Relaxed structures: CdSnO3

Films of CdSnO3 with (0001) faces were cut to different thicknesses. Each has the bulk's composition, and bare surfaces. Indices refer to the conventional cell of the ordered crystal (R-3). The in-plane lattice was held at the bulk's, and all atoms relaxed.

The (0001) surface of CdSnO3 (R-3), 5.0 Å film, relaxed in PBEsol (GPAW):
10
Lattice="5.475 0 0 -2.7375 4.7415 0 0 0 17.0093" pbc="T T F"
Cd 0 3.161 6.938
O 3.767 0.202 7.353
O 1.029 1.378 7.353
O 3.416 3.161 7.353
Sn 0 0 8.505
Sn 2.737 1.58 8.505
O 1.708 0.202 9.657
O 4.446 1.378 9.657
O 2.059 3.161 9.657
Cd 0 3.161 10.072

The (0001) surface of CdSnO3 (R-3), 10.0 Å film, relaxed in PBEsol (GPAW):
20
Lattice="5.475 0 0 -2.7375 4.7415 0 0 0 22.0072" pbc="T T F"
Cd 0 3.161 7.055
O 3.734 0.243 7.327
O 1.081 1.386 7.327
O 3.397 3.112 7.327
Sn 0 0 8.353
Sn 2.737 1.58 8.575
O 1.667 0.136 9.632
O 4.524 1.376 9.632
O 2.022 3.23 9.632
Cd 0 3.161 10.546
Cd 0 0 11.461
O 0.951 1.785 12.375
O -1.667 3.025 12.375
O 0.716 4.672 12.375
Sn 2.737 1.58 13.433
Sn 0 3.161 13.655
O 2.078 0.049 14.68
O 4.394 1.775 14.68
O 1.741 2.918 14.68
Cd 0 0 14.952

The (0001) surface of CdSnO3 (R-3), 15.0 Å film, relaxed in PBEsol (GPAW):
30
Lattice="5.475 0 0 -2.7375 4.7415 0 0 0 27.0052" pbc="T T F"
Cd 0 3.161 7.057
O 3.735 0.241 7.336
O 1.079 1.386 7.336
O 3.398 3.114 7.336
Sn 0 0 8.369
Sn 2.737 1.58 8.58
O 1.664 0.145 9.646
O 4.517 1.368 9.646
O 2.031 3.228 9.646
Cd 0 3.161 10.537
Cd 0 0 11.495
O 0.931 1.819 12.354
O -1.628 3.026 12.354
O 0.696 4.638 12.354
Sn 2.737 1.58 13.302
Sn 0 3.161 13.703
O 2.041 0.103 14.652
O 4.365 1.716 14.652
O 1.806 2.922 14.652
Cd 0 0 15.511
Cd 2.737 1.58 16.468
O 0.706 1.513 17.359
O -1.78 3.373 17.359
O 1.074 4.596 17.359
Sn 0 3.161 18.425
Sn 0 0 18.636
O -0.661 1.627 19.669
O 1.659 3.355 19.669
O -0.998 4.5 19.669
Cd 2.737 1.58 19.948

The (0001) surface of CdSnO3 (R-3), 20.0 Å film, relaxed in PBEsol (GPAW):
40
Lattice="5.475 0 0 -2.7375 4.7415 0 0 0 32.0031" pbc="T T F"
Cd 0 3.161 7.062
O 3.735 0.242 7.341
O 1.079 1.386 7.341
O 3.398 3.114 7.341
Sn 0 0 8.373
Sn 2.737 1.58 8.585
O 1.664 0.144 9.651
O 4.518 1.369 9.651
O 2.03 3.228 9.651
Cd 0 3.161 10.544
Cd 0 0 11.499
O 0.932 1.818 12.361
O -1.63 3.025 12.361
O 0.697 4.64 12.361
Sn 2.737 1.58 13.317
Sn 0 3.161 13.707
O 2.05 0.101 14.665
O 4.363 1.724 14.665
O 1.8 2.916 14.665
Cd 0 0 15.505
Cd 2.737 1.58 16.498
O 0.688 1.479 17.339
O -1.8 3.406 17.339
O 1.112 4.598 17.339
Sn 0 3.161 18.297
Sn 0 0 18.686
O -0.697 1.682 19.642
O 1.63 3.297 19.642
O -0.932 4.504 19.642
Cd 2.737 1.58 20.504
Cd 0 3.161 21.459
O 3.695 0.211 22.353
O 1.073 1.436 22.353
O 3.445 3.094 22.353
Sn 0 0 23.418
Sn 2.737 1.58 23.63
O 1.658 0.195 24.662
O 4.477 1.339 24.662
O 2.077 3.208 24.662
Cd 0 3.161 24.941
